Relaxed structures: Bi2OS2

In Bi2OS2, one Bi atom in 12 was replaced by As or Sb. All runs used one cell of 30 atoms, in which the atoms and the lattice relaxed.

Bi2OS2 (Ibam), relaxed in HSE06:
{"group": "Ibam", "cell": {"a": 6.876, "b": 11.377, "c": 5.711}, "sites": [["Bi", "8j", 0.2235, 0.0896, 0.5], ["O", "4a", 0, 0, 0.25], ["S", "8j", 0.1521, 0.3745, 0.5]]}

Bi2OS2 (Ibam), relaxed in r2SCAN+rVV10:
{"group": "Ibam", "cell": {"a": 6.828, "b": 11.126, "c": 5.697}, "sites": [["Bi", "8j", 0.2224, 0.0954, 0.5], ["O", "4a", 0, 0, 0.25], ["S", "8j", 0.1515, 0.3691, 0.5]]}

As substituting for Bi in Bi2OS2 (Ibam), 1 in 12, relaxed in HSE06:
30
Lattice="7.0855 -0.1341 0 3.6505 -5.744 -8.6316 3.4351 5.61 -8.6316" pbc="T T T"
O 7.203 -0.273 -15.71
S 9.535 -1.55 -14.386
Bi 12.259 -1.28 -14.386
As 8.213 0.38 -14.386
S 11.845 1.242 -14.386
O 7.203 -0.273 -13.062
S 11.685 -1.587 -11.554
Bi 8.583 -1.11 -11.497
Bi 5.059 1.109 -11.482
S 9.544 1.311 -11.448
O 7.182 -0.143 -10.05
Bi 8.709 -4.635 -8.659
S 6.109 -4.299 -8.692
Bi 5.625 -1.045 -8.731
S 4.663 1.362 -8.739
S 9.583 -1.597 -8.573
Bi 8.679 0.822 -8.571
S 8.034 4.157 -8.586
Bi 4.932 4.634 -8.643
O 7.068 -0.127 -7.263
S 4.727 -1.513 -5.754
Bi 9.209 -1.337 -5.754
Bi 5.815 0.818 -5.754
S 2.473 1.371 -5.754
O 7.068 -0.127 -4.246
S 2.498 -1.463 -2.935
Bi 1.593 0.956 -2.938
Bi 5.625 -1.045 -2.777
S 4.663 1.362 -2.769
O 7.182 -0.143 -1.458

As substituting for Bi in Bi2OS2 (Ibam), 1 in 12, relaxed in PBEsol:
30
Lattice="6.8816 -0.0365 0 3.4703 -5.4919 -8.4579 3.4113 5.4554 -8.4579" pbc="T T T"
O 6.901 -0.086 -15.432
S 9.179 -1.393 -14.097
Bi 11.931 -1.18 -14.097
As 7.922 0.608 -14.097
S 11.375 1.452 -14.097
O 6.901 -0.086 -12.761
S 11.342 -1.529 -11.316
Bi 5.241 1.123 -11.276
Bi 8.461 -1.094 -11.218
S 9.352 1.427 -11.206
O 6.911 -0.012 -9.886
Bi 8.712 -4.369 -8.459
S 5.941 -4.029 -8.529
S 9.346 -1.518 -8.478
Bi 8.488 1.07 -8.481
S 4.51 1.442 -8.462
Bi 4.99 4.398 -8.517
Bi 5.449 -1.087 -8.431
S 7.871 3.962 -8.419
O 6.925 -0.05 -7.05
S 4.491 -1.438 -5.639
Bi 8.503 -1.123 -5.639
Bi 5.389 1.001 -5.639
S 2.449 1.5 -5.639
O 6.925 -0.05 -4.227
S 2.465 -1.482 -2.799
Bi 5.449 -1.087 -2.846
Bi 1.606 1.107 -2.796
S 4.51 1.442 -2.816
O 6.911 -0.012 -1.391

As substituting for Bi in Bi2OS2 (Ibam), 1 in 12, relaxed in r2SCAN:
30
Lattice="6.9708 -0.0802 0 3.5493 -5.66 -8.5986 3.4215 5.5798 -8.5986" pbc="T T T"
O 7.025 -0.164 -15.672
S 9.309 -1.473 -14.331
Bi 12.041 -1.231 -14.331
As 8.022 0.501 -14.331
S 11.592 1.352 -14.331
O 7.025 -0.164 -12.99
S 11.498 -1.565 -11.512
Bi 8.488 -1.086 -11.433
Bi 5.17 1.095 -11.441
S 9.436 1.365 -11.378
O 7.017 -0.054 -10.038
S 6.015 -4.215 -8.686
S 4.592 1.397 -8.653
Bi 8.72 -4.565 -8.623
S 9.418 -1.556 -8.575
Bi 5.553 -1.06 -8.612
Bi 8.6 0.966 -8.596
S 7.948 4.095 -8.551
Bi 4.939 4.574 -8.631
O 6.999 -0.09 -7.187
S 4.589 -1.454 -5.732
Bi 8.818 -1.204 -5.732
Bi 5.634 0.911 -5.732
S 2.444 1.455 -5.732
O 6.999 -0.09 -4.277
S 2.447 -1.475 -2.889
Bi 5.553 -1.06 -2.853
Bi 1.629 1.046 -2.869
S 4.592 1.397 -2.812
O 7.017 -0.054 -1.427

As substituting for Bi in Bi2OS2 (Ibam), 1 in 12, relaxed in r2SCAN+rVV10:
30
Lattice="6.8835 -0.0489 0 3.4809 -5.5586 -8.5213 3.4026 5.5097 -8.5213" pbc="T T T"
O 6.909 -0.104 -15.541
S 9.167 -1.416 -14.202
Bi 11.905 -1.201 -14.202
As 7.907 0.575 -14.202
S 11.406 1.423 -14.202
O 6.91 -0.104 -12.863
S 11.359 -1.544 -11.406
Bi 5.215 1.109 -11.357
Bi 8.427 -1.086 -11.306
S 9.335 1.401 -11.277
O 6.914 -0.02 -9.956
S 5.932 -4.109 -8.606
Bi 4.946 4.473 -8.577
Bi 8.696 -4.449 -8.526
S 9.311 -1.532 -8.531
Bi 5.475 -1.074 -8.501
Bi 8.502 1.049 -8.541
S 4.533 1.422 -8.54
S 7.878 4.014 -8.476
O 6.925 -0.063 -7.103
S 4.507 -1.434 -5.681
Bi 8.559 -1.141 -5.681
Bi 5.466 0.969 -5.681
S 2.427 1.493 -5.681
O 6.925 -0.063 -4.258
Bi 5.475 -1.074 -2.861
S 2.428 -1.483 -2.83
Bi 1.619 1.098 -2.821
S 4.533 1.422 -2.822
O 6.914 -0.02 -1.406

Sb substituting for Bi in Bi2OS2 (Ibam), 1 in 12, relaxed in HSE06:
30
Lattice="6.9504 0.0456 0 3.4384 -5.6889 -8.6213 3.5121 5.7345 -8.6213" pbc="T T T"
O 6.959 -0.032 -15.839
S 9.264 -1.27 -14.369
Bi 11.907 -1.057 -14.369
Sb 7.952 0.893 -14.369
S 11.677 1.542 -14.369
O 6.959 -0.032 -12.898
S 11.467 -1.378 -11.56
Bi 5.367 1.019 -11.501
Bi 8.51 -0.954 -11.403
S 9.39 1.477 -11.374
O 6.942 0.049 -10.065
S 5.878 -4.258 -8.742
Bi 8.724 1.145 -8.676
Bi 5.071 4.735 -8.713
Bi 8.805 -4.67 -8.615
S 9.369 -1.37 -8.623
S 4.549 1.453 -8.619
S 8.029 4.311 -8.557
Bi 5.57 -0.944 -8.549
O 6.952 0.059 -7.164
S 4.523 -1.303 -5.748
Bi 8.579 -0.918 -5.748
Bi 5.488 1.061 -5.748
S 2.378 1.507 -5.748
O 6.952 0.059 -4.331
S 2.418 -1.416 -2.872
Bi 5.57 -0.944 -2.946
S 4.549 1.453 -2.876
Bi 1.773 1.099 -2.819
O 6.942 0.049 -1.43

Sb substituting for Bi in Bi2OS2 (Ibam), 1 in 12, relaxed in PBEsol:
30
Lattice="6.8488 -0.0124 0 3.4344 -5.4992 -8.4754 3.4144 5.4868 -8.4754" pbc="T T T"
O 6.86 -0.035 -15.518
S 9.204 -1.401 -14.126
Bi 11.992 -1.134 -14.126
Sb 8.092 0.877 -14.126
S 11.323 1.484 -14.126
O 6.86 -0.035 -12.734
S 11.295 -1.495 -11.33
Bi 8.395 -1.085 -11.251
Bi 5.267 1.097 -11.305
S 9.28 1.443 -11.259
O 6.861 -0.003 -9.893
Bi 8.701 -4.402 -8.471
S 5.865 -4.044 -8.517
S 9.282 -1.491 -8.486
Bi 5.381 -1.079 -8.452
Bi 8.427 1.083 -8.491
S 4.467 1.454 -8.477
Bi 4.96 4.414 -8.525
S 7.861 4.005 -8.447
O 6.872 -0.021 -7.063
S 4.455 -1.421 -5.65
Bi 8.417 -1.095 -5.65
Bi 5.341 1.045 -5.65
S 2.415 1.498 -5.65
O 6.872 -0.021 -4.237
S 2.433 -1.478 -2.814
Bi 5.381 -1.079 -2.849
Bi 1.578 1.095 -2.809
S 4.467 1.454 -2.824
O 6.861 -0.003 -1.407

Sb substituting for Bi in Bi2OS2 (Ibam), 1 in 12, relaxed in r2SCAN:
30
Lattice="6.9263 0.0226 0 3.4449 -5.6444 -8.6261 3.4814 5.667 -8.6261" pbc="T T T"
O 6.928 -0.057 -15.833
S 9.251 -1.308 -14.377
Bi 11.939 -1.107 -14.377
Sb 7.953 0.882 -14.377
S 11.635 1.539 -14.377
O 6.928 -0.057 -12.921
S 11.433 -1.43 -11.556
Bi 5.322 1.051 -11.497
Bi 8.475 -1.004 -11.431
S 9.363 1.462 -11.404
O 6.933 0.03 -10.063
S 5.882 -4.205 -8.724
Bi 8.612 1.113 -8.67
Bi 5.03 4.64 -8.696
Bi 8.767 -4.593 -8.631
S 9.354 -1.424 -8.625
Bi 5.515 -0.992 -8.562
S 4.543 1.454 -8.625
S 7.988 4.214 -8.571
O 6.947 0.033 -7.177
S 4.527 -1.331 -5.751
Bi 8.551 -0.985 -5.751
Bi 5.472 1.069 -5.751
S 2.392 1.517 -5.751
O 6.947 0.033 -4.324
S 2.427 -1.447 -2.877
Bi 5.515 -0.992 -2.939
S 4.543 1.454 -2.876
Bi 1.686 1.09 -2.831
O 6.933 0.03 -1.439

Sb substituting for Bi in Bi2OS2 (Ibam), 1 in 12, relaxed in r2SCAN+rVV10:
30
Lattice="6.8584 0.002 0 3.4277 -5.5645 -8.5505 3.4307 5.5665 -8.5505" pbc="T T T"
O 6.865 -0.045 -15.668
S 9.186 -1.362 -14.251
Bi 11.927 -1.127 -14.251
Sb 7.998 0.866 -14.251
S 11.421 1.509 -14.251
O 6.865 -0.045 -12.834
S 11.329 -1.467 -11.442
Bi 5.274 1.081 -11.406
Bi 8.394 -1.051 -11.336
S 9.277 1.446 -11.329
O 6.871 0.012 -9.976
S 5.846 -4.12 -8.622
S 9.272 -1.465 -8.56
Bi 8.47 1.096 -8.579
Bi 4.966 4.514 -8.615
Bi 8.702 -4.484 -8.546
Bi 5.424 -1.04 -8.508
S 4.498 1.451 -8.548
S 7.902 4.097 -8.509
O 6.883 0 -7.121
S 4.481 -1.374 -5.7
Bi 8.433 -1.048 -5.7
Bi 5.382 1.058 -5.7
S 2.389 1.506 -5.7
O 6.883 0 -4.279
Bi 5.424 -1.04 -2.893
S 4.498 1.451 -2.853
S 2.413 -1.467 -2.841
Bi 1.611 1.094 -2.822
O 6.871 0.012 -1.425
